Relaxed structures: HfFeCo4

In HfFeCo4, every Hf atom was replaced by Ti, Zr or Ta. Each began in the structure of HfFeCo4, and the atoms and the lattice relaxed within its symmetry.

TaFeCo4 (F-43m), held on the lattice of HfFeCo4, spin-polarized, relaxed in PBEsol:
{"group": "F-43m", "cell": {"a": 6.625}, "sites": [["Co", "16e", 0.1244, 0.1244, 0.6244], ["Fe", "4c", 0.25, 0.25, 0.25], ["Ta", "4a", 0, 0, 0]]}

TaFeCo4 (F-43m), held on the lattice of HfFeCo4, spin-polarized, relaxed in r2SCAN (doubtful):
{"group": "F-43m", "cell": {"a": 6.709}, "sites": [["Co", "16e", 0.1248, 0.1248, 0.6248], ["Fe", "4c", 0.25, 0.25, 0.25], ["Ta", "4a", 0, 0, 0]]}
